CdZnWO4 (Pmc21)

CdZnWO4 was modelled from CdZnSnO4 (Pmc21; itself made from Cd2SnO4 by substitution) by replacing Sn by W.

Method
Structure relaxed by PBEsol in the program VASP.

Computing times, on virtual CPUs of a shared server
Method | k-points | One run
PBEsol (VASP) | 11×7×4 | 3.1 min on 6 CPUs
r2SCAN+rVV10 (VASP) | 11×7×4 | 6.8 min on 16 CPUs
One run is the wall time to compute the 14-atom cell from scratch, at fixed geometry with those k-points, plus any analysis of its bands, orbitals and charges, which differs between methods.

A machine-learned potential finds that this structure, once disturbed, distorts and gains at least 57 meV per atom.

Structure
The crystal is orthorhombic (Pmc21). Its primitive cell in extended XYZ format, in Å:
14
Lattice="2.8448 0 0 0 5.4614 0 0 0 10.4561" pbc="T T T"
O 0 4.729 8.621
O 0 2.994 1.705
O 0 2.468 6.933
O 0 0.733 3.393
O 1.422 0.151 6.021
O 1.422 2.766 4.686
O 1.422 5.31 0.793
O 1.422 2.696 9.914
Zn 1.422 3.932 7.132
Zn 1.422 1.529 1.904
Cd 1.422 4.323 3.204
Cd 1.422 1.138 8.432
W 0 4.029 10.454
W 0 1.432 5.226

Properties
Property | PBEsol
Formation energy (eV/atom) | −1.429
Volume per atom (Å³) | 11.60

It has no band gap in PBEsol, and the states at the Fermi level are mainly W d and O p. The machine-learned potential CHGNet 0.3.0 has no result, as it relaxes the crystal to another structure.